Trigonal Ti2Fe3As2 from first principles

The starting structure is a calculated one from the Open Quantum Materials Database.

r2SCAN: meta-GGA DFT (our DFT code), gave the structure
PBEsol: plane-wave DFT (our DFT code), relaxed for itself
PET-OMat-S: machine-learned potential, relaxed for itself
HSE06: hybrid DFT (our DFT code), relaxed for itself

Computing times, on virtual CPUs of a shared Intel Xeon server
Method | k-points | One run
r2SCAN (our DFT code) | 8×8×8 | 1.8 min on 1 CPU
r2SCAN (VASP) | 8×8×8 | not given
PBEsol (our DFT code) | 8×8×8 | 92 s on 1 CPU
r2SCAN+rVV10 (our DFT code) | 8×8×8 | 83 s on 1 CPU
HSE06 (our DFT code) | 3×3×3 | 60 s on 1 CPU
DD-r2SCANH (VASP) | 5×5×5 | not given
HSE06 (VASP) | 3×3×3 | not given
PET-OMat-S | n/a | under 1 s on 1 CPU
One run is the wall time to compute the 7-atom cell from scratch, at fixed geometry with those k-points, plus any analysis of its bands, orbitals and charges, which differs between methods. One run of DD-r2SCANH (VASP) leaves out the run for its permittivity. Semilocal runs correct the energies, forces and stresses of HSE06 (our DFT code) and HSE06 (VASP) for a coarse k-mesh, and a single run's time leaves them out.

The properties listed below are for a state with no moment on Fe.

Property | r2SCAN | PBEsol | PET-OMat-S | HSE06
Formation energy (eV/atom) | −0.386 | −0.623 | −0.502 | −0.168
Bulk modulus (GPa) | n/a | 210 | 180 | n/a
Shear modulus (GPa) | n/a | 109 | 92 | n/a

At 0 K, PBEsol finds no imaginary vibration at the zone centre.

The crystal is trigonal (R3m). Its primitive cell in extended XYZ format, in Å:
7
Lattice="3.9998 0 0 -1.9999 -3.4639 0 0 2.3093 -6.493" pbc="T T T"
Ti 2 -1.155 -6.486
Ti 0 -2.309 -3.033
Fe 0 0 -2.402
Fe 2 1.155 -5.517
Fe 2 -1.155 -3.989
As 0 0 -4.867
As 2 -1.155 -1.459